Relaxed structures: MnCoNi2

Films of MnCoNi2 with (110) faces were cut to different thicknesses. Each has the bulk's composition, and bare surfaces. Indices refer to the conventional cell of the ordered crystal (Pmmm). On the tetragonal axes of the simpler crystal in which Mn and Co aren't told apart, (110) is of the type {101}. The in-plane lattice was held at the bulk's, and all atoms relaxed.

MnCoNi2 (Pmmm), spin-polarized, relaxed in PBE (VASP):
{"group": "Pmmm", "cell": {"a": 2.556, "b": 3.549, "c": 5.053}, "sites": [["Co", "1c", 0, 0, 0.5], ["Mn", "1a", 0, 0, 0], ["Ni", "2t", 0.5, 0.5, 0.2579]]}

The (110) surface of MnCoNi2 (Pmmm), 4.1 Å film, spin-polarized, relaxed in PBE (VASP):
8
Lattice="5.0527 0 0 0 4.3736 0 0 0 15.0731" pbc="T T F"
Mn 0 2.932 6.376
Ni 1.285 0.735 6.561
Ni 3.768 0.735 6.561
Co 2.526 2.9 6.593
Co 2.526 1.397 8.48
Ni 1.285 3.562 8.512
Ni 3.768 3.562 8.512
Mn 0 1.365 8.697

The (110) surface of MnCoNi2 (Pmmm), 6.2 Å film, spin-polarized, relaxed in PBE (VASP):
12
Lattice="5.0527 0 0 0 4.3736 0 0 0 17.1461" pbc="T T F"
Mn 0 2.946 6.319
Ni 1.3 0.727 6.554
Ni 3.753 0.727 6.554
Co 2.526 2.886 6.622
Mn 0 1.407 8.573
Co 2.526 1.407 8.573
Ni 1.27 3.594 8.573
Ni 3.783 3.594 8.573
Co 2.526 4.301 10.525
Ni 1.3 2.087 10.592
Ni 3.753 2.087 10.592
Mn 0 4.241 10.827

The (110) surface of MnCoNi2 (Pmmm), 8.3 Å film, spin-polarized, relaxed in PBE (VASP):
16
Lattice="5.0527 0 0 0 4.3736 0 0 0 19.2192" pbc="T T F"
Mn 0 2.955 6.3
Ni 1.303 0.723 6.559
Ni 3.749 0.723 6.559
Co 2.526 2.874 6.636
Mn 0 1.43 8.53
Co 2.526 1.414 8.59
Ni 1.28 3.598 8.577
Ni 3.773 3.598 8.577
Ni 1.28 2.106 10.643
Ni 3.773 2.106 10.643
Co 2.526 4.29 10.629
Mn 0 4.274 10.689
Co 2.526 2.829 12.583
Ni 1.303 0.608 12.661
Ni 3.749 0.608 12.661
Mn 0 2.748 12.92
